Relaxed structures: ZrGe

In ZrGe, every Zr atom was replaced by Sc, Ti, Nb or Sn. Each began in the structure of ZrGe, and the atoms and the lattice relaxed within its symmetry.

ScGe (Fm-3m), unstable to distortion according to a learned potential, relaxed in LDA (GPAW):
{"group": "Fm-3m", "cell": {"a": 5.39}, "sites": [["Ge", "4a", 0, 0, 0], ["Sc", "4b", 0, 0, 0.5]]}

TiGe (Fm-3m), relaxed in LDA (GPAW):
{"group": "Fm-3m", "cell": {"a": 5.073}, "sites": [["Ge", "4a", 0, 0, 0], ["Ti", "4b", 0, 0, 0.5]]}

NbGe (Fm-3m), relaxed in LDA (GPAW):
{"group": "Fm-3m", "cell": {"a": 5.156}, "sites": [["Ge", "4a", 0, 0, 0], ["Nb", "4b", 0, 0, 0.5]]}

SnGe (Fm-3m), relaxed in LDA (GPAW):
{"group": "Fm-3m", "cell": {"a": 5.647}, "sites": [["Ge", "4a", 0, 0, 0], ["Sn", "4b", 0, 0, 0.5]]}

TiGe (Fm-3m), held on the lattice of ZrGe, relaxed in LDA (GPAW):
{"group": "Fm-3m", "cell": {"a": 5.362}, "sites": [["Ge", "4a", 0, 0, 0], ["Ti", "4b", 0, 0, 0.5]]}
